Relaxed structures: Pt4Ni3Sn

In Pt4Ni3Sn, the spins of the Ni atoms were started parallel, alternating in sign from one plane of Ni to the next, or absent. Indices refer to the conventional cell of the ordered crystal (I4/mmm). On the tetragonal axes of the simpler crystal in which Ni and Sn aren't told apart, (100) is of the type {110} and (110) is of the type {100}. The atoms, the lattice and the sizes of the moments relaxed in each state.

Pt4Ni3Sn (I4/mmm), spins ferromagnetic, relaxed in r2SCAN (our DFT code) (doubtful):
{"group": "I4/mmm", "cell": {"a": 3.934, "c": 14.629}, "sites": [["Ni", "2a", 0, 0, 0], ["Ni", "4e", 0, 0, 0.2483], ["Pt", "8g", 0, 0.5, 0.1324], ["Sn", "2b", 0, 0, 0.5]]}

Pt4Ni3Sn (I4/mmm), spins alternating (100) planes, relaxed in PBEsol (VASP):
{"group": "I4/mmm", "cell": {"a": 3.887, "c": 14.66}, "sites": [["Ni", "2a", 0, 0, 0], ["Ni", "4e", 0, 0, 0.2488], ["Pt", "8g", 0, 0.5, 0.1319], ["Sn", "2b", 0, 0, 0.5]]}

Pt4Ni3Sn (I4/mmm), spins alternating (100) planes, relaxed in r2SCAN (our DFT code):
{"group": "I4/mmm", "cell": {"a": 3.926, "c": 14.663}, "sites": [["Ni", "2a", 0, 0, 0], ["Ni", "4e", 0, 0, 0.2486], ["Pt", "8g", 0, 0.5, 0.1325], ["Sn", "2b", 0, 0, 0.5]]}

Pt4Ni3Sn (started in I4/mmm), spins alternating (110) planes, relaxed in PBEsol (VASP):
{"group": "Fmmm", "cell": {"a": 5.498, "b": 5.512, "c": 14.627}, "sites": [["Ni", "4a", 0, 0, 0], ["Ni", "8i", 0, 0, 0.2488], ["Pt", "16j", 0.25, 0.25, 0.132], ["Sn", "4b", 0, 0, 0.5]]}

Pt4Ni3Sn (I4/mmm), no spin, relaxed in PBEsol (VASP):
{"group": "I4/mmm", "cell": {"a": 3.886, "c": 14.662}, "sites": [["Ni", "2a", 0, 0, 0], ["Ni", "4e", 0, 0, 0.2489], ["Pt", "8g", 0, 0.5, 0.1319], ["Sn", "2b", 0, 0, 0.5]]}

Pt4Ni3Sn (I4/mmm), no spin, relaxed in r2SCAN (our DFT code):
{"group": "I4/mmm", "cell": {"a": 3.919, "c": 14.614}, "sites": [["Ni", "2a", 0, 0, 0], ["Ni", "4e", 0, 0, 0.2486], ["Pt", "8g", 0, 0.5, 0.1319], ["Sn", "2b", 0, 0, 0.5]]}
